Trigonal Ba3ZrSnPbO9 from first principles

This crystal was derived from Ba3Zr2PbO9 (P-3m1) by replacing 50% of the Zr by Sn in an ordered pattern.

Method
We optimised the atoms and lattice with plane-wave HSE06 in our DFT code, keeping the symmetry. For comparison we relaxed it with r2SCAN (our DFT code) and the machine-learned potential MACE-MPA-0.

Computing times, on virtual CPUs of a shared AMD EPYC server
Method | k-points | One run
HSE06 (our DFT code) | 6×6×4 | 79 s on 6 CPUs
HSE06 (VASP) | 3×3×2 | not given
r2SCAN (our DFT code) | 6×6×4 | 75 s on 1 CPU
r2SCAN+rVV10 (our DFT code) | 6×6×4 | 50 s on 1 CPU
TASK (VASP) | 6×6×4 | not given
B1WC (VASP) | 4×4×3 | not given
MACE-MPA-0 | n/a | under 1 s on 1 CPU
One run is the wall time to compute the 15-atom cell from scratch, at fixed geometry with those k-points, plus any analysis of its bands, orbitals and charges, which differs between methods. Semilocal runs correct the energies, forces and stresses of HSE06 (VASP) for a coarse k-mesh, and a single run's time leaves them out.

Spin-orbit coupling is left out of the properties listed below, though the crystal holds Pb.

Properties
Band gap (eV): HSE06 gives 3.33, r2SCAN gives 2.23
Formation energy (eV/atom): HSE06 gives −2.462, r2SCAN gives −2.670, MACE-MPA-0 gives −2.525
Volume per atom (Å³): HSE06 gives 14.72, r2SCAN gives 14.87, MACE-MPA-0 gives 15.49
Bulk modulus (GPa): MACE-MPA-0 gives 127
Harmonic-mean electron mass (m_e): r2SCAN gives 0.325
Shear modulus (GPa): MACE-MPA-0 gives 72

In HSE06 the gap is indirect; the valence edge is mainly O p.

Stability
At 0 K, PBEsol in our DFT code finds a vibration that is very soft or unstable.

Structure
{"space_group": "P3m1 (No. 156)", "abc_angstrom": [5.926, 5.926, 7.262], "angles": [90, 90, 120], "sites": [["O", "3d", 0.002, 0.501, 0.9987], ["O", "3d", 0.1704, 0.3408, 0.6719], ["O", "3d", 0.3391, 0.1696, 0.3295], ["Sn", "1b", 0.3333, 0.6667, 0.8385], ["Zr", "1c", 0.6667, 0.3333, 0.1619], ["Ba", "1a", 0, 0, 0.9957], ["Ba", "1b", 0.3333, 0.6667, 0.338], ["Ba", "1c", 0.6667, 0.3333, 0.6658], ["Pb", "1a", 0, 0, 0.5001]]}